Crystal record: BaSnZr2O6 (Amm2)

BaSnZr2O6 was built from BaSrZr2O6 (Cm; itself made from BaTiO3 by substitution) by relaxing it anew from a structure of space group Cm, then replacing Sr by Pb, then replacing Pb by Sn.

Structure relaxed by PBE in the program VASP. Also run on that structure: the hybrid HSE06@PBE (GPAW). Relaxed separately: the machine-learned potential MACE-MPA-0.

A machine-learned potential finds that this structure, once disturbed, distorts and gains at least 10 meV per atom.

The crystal is orthorhombic (Amm2). Its primitive cell in extended XYZ format, in Å:
10
Lattice="-3.0296 0 2.9739 -3.0296 0 -2.9739 0 -8.3825 0" pbc="T T T"
O -1.671 -2.07 -1.556
O -1.671 -2.07 1.556
O -3.336 -4.167 0
O -1.671 -6.264 -1.556
O -1.671 -6.264 1.556
O -3.109 -8.358 0
Sn -5.504 -4.167 0
Zr -2.993 -2.075 0
Zr -2.993 -6.259 0
Ba -6.028 -8.358 0

At 0 K, PBE finds it unstable, with imaginary vibration at the zone centre (down to 85i cm⁻¹).

Band gap (eV): PBE gives 3.17, HSE06@PBE gives 4.51
Formation energy (eV/atom): PBE gives −2.867, MACE-MPA-0 gives −2.962
Volume per atom (Å³): PBE gives 15.10, MACE-MPA-0 gives 15.32
Harmonic-mean electron mass (m_e): PBE gives 0.713
Mean electronic permittivity: PBE gives 5.38
Highest TO phonon at Γ (cm⁻¹): PBE gives 686, MACE-MPA-0 gives 693

In PBE the gap is indirect; the valence edge is mainly O p and Sn s; the conduction edge is mainly Zr d. TASK in the program GPAW has no result, as it didn't converge within the allowed steps.

Computing times, on virtual CPUs of a shared server
Method | k-points | One run
PBE (VASP) | 6×6×3 | not given
HSE06@PBE (GPAW) | 4×4×2 | 3.2 min on 4 CPUs
MACE-MPA-0 | n/a | under 1 s on 1 CPU
One run is the wall time to compute the 10-atom cell from scratch, at fixed geometry with those k-points, plus any analysis of its bands, orbitals and charges, which differs between methods.